Crystal record: K2InGaSe4 (I-42m)

This crystal was built from Tl2InGaSe4 (I-42m; itself made from TlInTe2 by substitution) by replacing Tl by K.

Method
Structure relaxed by PBEsol in the program GPAW. Also run on that structure: mBJ (VASP). Relaxed separately: the machine-learned potential MACE-MPA-0.

Computing times, on virtual CPUs of a shared server
Method | k-points | One run
PBEsol (GPAW) | 5×5×5 | 93 s on 2 CPUs
mBJ (VASP) | 5×5×5 | not given
MACE-MPA-0 | n/a | under 1 s on 1 CPU
One run is the wall time to compute the 8-atom cell from scratch, at fixed geometry with those k-points, plus any analysis of its bands, orbitals and charges, which differs between methods.

In mBJ, the conduction edge lies off the points of symmetry and was only roughly located, which at times puts the electron mass 10% or more off. In PBEsol, the valence edge lies off the points of symmetry and was only roughly located, which at times puts the hole mass 10% or more off.

Properties
Band gap (eV): PBEsol gives 1.93, mBJ gives 2.91
Formation energy (eV/atom): PBEsol gives −0.909, MACE-MPA-0 gives −0.930
Volume per atom (Å³): PBEsol gives 26.57, MACE-MPA-0 gives 28.96
Bulk modulus (GPa): PBEsol gives 25, MACE-MPA-0 gives 18
Harmonic-mean electron mass (m_e): PBEsol gives 0.218, mBJ gives 0.451
Harmonic-mean hole mass (m_e): PBEsol gives 0.77, mBJ gives 0.96
Shear modulus (GPa): PBEsol gives 15, MACE-MPA-0 gives 8
Debye temperature from elasticity (K): PBEsol gives 199, MACE-MPA-0 gives 152
Highest TO phonon at Γ (cm⁻¹): PBEsol gives 255, MACE-MPA-0 gives 235

In PBEsol the gap is indirect; the valence edge is mainly Se p; the conduction edge is mainly Se p and Se s.

Stability
At 0 K, PBEsol finds no imaginary vibration at the zone centre.

Structure
Tetragonal, I-42m (No. 121), with a = 7.967 Å, c = 6.698 Å
Ga 2b (0, 0, 1/2)
Se 8i (0.332, 0.332, 0.233)
In 2a (0, 0, 0)
K 4c (0, 1/2, 0)

In has 4 Se at 2.61 Å; Ga has 4 Se at 2.46 Å.